Crystal record: La2YAlN (P4/mmm)

La2YAlN was modelled from La3AlN (Pm-3m) by replacing 33.3% of the La by Y in an ordered pattern.

We optimised the atoms and lattice with plane-wave PBEsol in Quantum ESPRESSO, keeping the symmetry. For comparison we relaxed it with the machine-learned potential PET-OMAD-S and r2SCAN (VASP).

Computing times, on virtual CPUs of a shared Intel Xeon server
Method | k-points | One run
PBEsol (Quantum ESPRESSO) | 8×8×8 | 3.3 min on 2 CPUs
r2SCAN (VASP) | 8×8×8 | not given
v2-sregTM (VASP) | 8×8×8 | not given
HSE06 (VASP) | 6×6×6 | not given
PET-OMAD-S | n/a | under 1 s on 1 CPU
One run is the wall time to compute the 5-atom cell from scratch, at fixed geometry with those k-points, plus any analysis of its bands, orbitals and charges, which differs between methods. HSE06 (VASP) takes its exact exchange from every second k-point along each axis.

The thermal expansion is from quasi-harmonic theory to first order, for the perfect crystal. Against 85 measured crystals, PBEsol's mean coefficient was typically 8% off in insulators and 12% in metals, mostly too low, and one time in ten a quarter off or more. The phonons were computed in supercells, with k-meshes of their own and a smearing of 0.3 eV. The heat capacity is that of harmonic phonons and any free electrons at the static lattice, with the work of expansion. Against 97 measured crystals, PBEsol's heat capacity was typically 1.5% off, and one time in ten 5% or more.

Method | Formation energy (eV/atom) | Volume per atom (Å³) | Mean linear thermal expansion coefficient at 300 K (10⁻⁶/K) | Heat capacity at constant pressure at 300 K (J/(K·mol of atoms))
PBEsol | −0.849 | 24.11 | 7.82 | 23.8
PET-OMAD-S | −0.775 | 24.44 | n/a | n/a
r2SCAN | −0.943 | 24.97 | n/a | n/a

It has no band gap in PBEsol, and the states at the Fermi level are mainly La d and Y d. It has none in HSE06 either.

At 0 K, PBEsol finds no imaginary vibration at the zone centre, though PET-OMAD-S finds it unstable, with imaginary vibration in a supercell of 40 atoms (down to 44i cm⁻¹).

Tetragonal, P4/mmm (No. 123), with a = 5.037 Å, c = 4.752 Å
N 1d (1/2, 1/2, 1/2)
Al 1a (0, 0, 0)
Y 1c (1/2, 1/2, 0)
La 2e (0, 1/2, 1/2)